Relaxed structures: Nb2FeGa3

In Nb2FeGa3, one Fe atom in 6 was replaced by Mn or Ru. All runs used one cell of 36 atoms, in which the atoms and the lattice relaxed.

Mn substituting for Fe in Nb2FeGa3 (P63/mmc), 1 in 6, spin-polarized, relaxed in PBEsol (doubtful):
{"group": "R-3", "cell": {"a": 8.7, "c": 23.709}, "sites": [["Fe", "3b", 0, 0, 0.5], ["Fe", "6c", 0, 0, 0.1671], ["Fe", "6c", 0, 0, 0.3334], ["Ga", "18f", 0.0001, 0.1689, 0.9156], ["Ga", "18f", 0.0004, 0.8321, 0.4167], ["Ga", "18f", 0.0004, 0.1685, 0.2501], ["Mn", "3a", 0, 0, 0], ["Nb", "18f", 0, 0.3329, 0.0217], ["Nb", "18f", 0.0002, 0.3339, 0.1448]]}

Ru substituting for Fe in Nb2FeGa3 (P63/mmc), 1 in 6, spin-polarized, relaxed in PBEsol:
{"group": "R-3", "cell": {"a": 8.727, "c": 23.661}, "sites": [["Fe", "3b", 0, 0, 0.5], ["Fe", "6c", 0, 0, 0.1675], ["Fe", "6c", 0, 0, 0.3334], ["Ga", "18f", 0.0001, 0.8304, 0.9144], ["Ga", "18f", 0.0003, 0.832, 0.2501], ["Ga", "18f", 0.0004, 0.1682, 0.4167], ["Nb", "18f", 0.0001, 0.6648, 0.0223], ["Nb", "18f", 0.0002, 0.6653, 0.1444], ["Ru", "3a", 0, 0, 0]]}
